Relaxed structures: In3V3N8

Biaxial strain was applied to In3V3N8 in the (001) plane. Positive strain is tensile. Indices refer to the conventional cell of the ordered crystal (Pm). The atoms and the rest of the lattice relaxed, so that the only stress is the imposed one.

In3V3N8 (Pm), +1.2% biaxial strain in the (001) plane, relaxed in PBE (VASP):
{"group": "Pm", "cell": {"a": 8.24, "b": 3.379, "c": 8.381, "beta": 115.0}, "sites": [["In", "1a", 0.8357, 0, 0.5725], ["In", "1b", 0.142, 0.5, 0.427], ["In", "1b", 0.2374, 0.5, 0.8553], ["N", "1a", 0.2912, 0, 0.0194], ["N", "1a", 0.6446, 0, 0.2978], ["N", "1a", 0.6783, 0, 0.7281], ["N", "1a", 0.976, 0, 0.2764], ["N", "1b", 0.0033, 0.5, 0.6139], ["N", "1b", 0.351, 0.5, 0.3149], ["N", "1b", 0.3824, 0.5, 0.6917], ["N", "1b", 0.6925, 0.5, 0.028], ["V", "1a", 0.4047, 0, 0.2489], ["V", "1a", 0.7495, 0, 0.1435], ["V", "1b", 0.6114, 0.5, 0.7828]]}

In3V3N8 (Pm), +2.4% biaxial strain in the (001) plane, relaxed in PBE (VASP):
{"group": "Pm", "cell": {"a": 8.271, "b": 3.419, "c": 8.336, "beta": 115.23}, "sites": [["In", "1a", 0.5767, 0, 0.839], ["In", "1b", 0.4232, 0.5, 0.1401], ["In", "1b", 0.8577, 0.5, 0.2378], ["N", "1a", 0.0212, 0, 0.2919], ["N", "1a", 0.2744, 0, 0.9753], ["N", "1a", 0.2973, 0, 0.646], ["N", "1a", 0.7245, 0, 0.6724], ["N", "1b", 0.0273, 0.5, 0.6928], ["N", "1b", 0.3181, 0.5, 0.356], ["N", "1b", 0.6149, 0.5, 0.0023], ["N", "1b", 0.6918, 0.5, 0.3803], ["V", "1a", 0.141, 0, 0.7496], ["V", "1a", 0.2536, 0, 0.4096], ["V", "1b", 0.7783, 0.5, 0.607]]}

In3V3N8 (Pm), +3.6% biaxial strain in the (001) plane, relaxed in PBE (VASP):
{"group": "Pm", "cell": {"a": 8.163, "b": 3.459, "c": 8.43, "beta": 115.54}, "sites": [["In", "1a", 0.5803, 0, 0.8415], ["In", "1b", 0.4201, 0.5, 0.1386], ["In", "1b", 0.8606, 0.5, 0.2375], ["N", "1a", 0.0232, 0, 0.2915], ["N", "1a", 0.2728, 0, 0.9751], ["N", "1a", 0.2958, 0, 0.6473], ["N", "1a", 0.7207, 0, 0.6666], ["N", "1b", 0.0261, 0.5, 0.6939], ["N", "1b", 0.3219, 0.5, 0.3617], ["N", "1b", 0.616, 0.5, 0.0008], ["N", "1b", 0.6926, 0.5, 0.3782], ["V", "1a", 0.138, 0, 0.7502], ["V", "1a", 0.2585, 0, 0.4146], ["V", "1b", 0.7734, 0.5, 0.6025]]}

In3V3N8 (Pm), +3.6% biaxial strain in the (001) plane, other dimensions held, relaxed in PBE (VASP):
{"group": "Pm", "cell": {"a": 8.435, "b": 3.459, "c": 8.55, "beta": 115.63}, "sites": [["In", "1a", 0.8365, 0, 0.5758], ["In", "1b", 0.1407, 0.5, 0.4252], ["In", "1b", 0.2408, 0.5, 0.8522], ["N", "1a", 0.2992, 0, 0.0149], ["N", "1a", 0.6436, 0, 0.2988], ["N", "1a", 0.6779, 0, 0.7335], ["N", "1a", 0.9712, 0, 0.2812], ["N", "1b", 0.0021, 0.5, 0.6152], ["N", "1b", 0.3476, 0.5, 0.3037], ["N", "1b", 0.385, 0.5, 0.6919], ["N", "1b", 0.6925, 0.5, 0.0313], ["V", "1a", 0.4036, 0, 0.2425], ["V", "1a", 0.7471, 0, 0.1469], ["V", "1b", 0.6122, 0.5, 0.7868]]}
